Crystal record: CaMgCl4 (C2/m)

This crystal was derived from MgCl2 (P-3m1) by replacing 50% of the Mg by Ca in an ordered pattern.

Method
We optimised the atoms and lattice with plane-wave PBE+D3(BJ), keeping the symmetry. We then ran the hybrid r2SCAN0 on the result. For comparison we relaxed it with the machine-learned potential PET-OMAD-S+D3(BJ).

Computing times, on virtual CPUs of a shared Intel Xeon (Granite Rapids) server
Method | k-points | One run
PBE+D3(BJ) | 8×8×5 | 38 s on 1 CPU
r2SCAN+D4 | 8×8×5 | 91 s on 1 CPU
r2SCAN0 | 4×4×3 | 5.2 min on 1 CPU
PET-OMAD-S+D3(BJ) | n/a | under 1 s on 1 CPU
One run is the wall time to compute the 6-atom cell from scratch, at fixed geometry with those k-points, plus any analysis of its bands, orbitals and charges, which differs between methods.

Structure
The crystal is monoclinic (C2/m). Its primitive cell in JSON:
{"lattice_angstrom": [[-1.918, -3.3148, 5.7965], [1.918, -3.3148, 5.7965], [0.0, 6.7058, -0.0001]], "species": ["Ca", "Mg", "Cl", "Cl", "Cl", "Cl"], "fractional": [[0.0, 0.0, 0.0], [0.5, 0.5, 0.5], [0.1192, 0.1192, 0.7656], [0.6207, 0.6207, 0.3113], [0.8808, 0.8808, 0.2344], [0.3793, 0.3793, 0.6887]]}

Properties
Property | Method and value
Band gap (eV) | PBE+D3(BJ) gives 5.06, r2SCAN0 gives 7.62
Formation energy (eV/atom) | PBE+D3(BJ) gives −2.262, PET-OMAD-S+D3(BJ) gives −2.259
Volume per atom (Å³) | PBE+D3(BJ) gives 24.85, PET-OMAD-S+D3(BJ) gives 23.31
Bulk modulus (GPa) | PBE+D3(BJ) gives 19, PET-OMAD-S+D3(BJ) gives 23

In PBE+D3(BJ) the gap is direct; the valence edge is mainly Cl p; the conduction edge is mainly Mg s and Ca d.

Stability
At 0 K, PBE+D3(BJ) finds no imaginary vibration at the zone centre.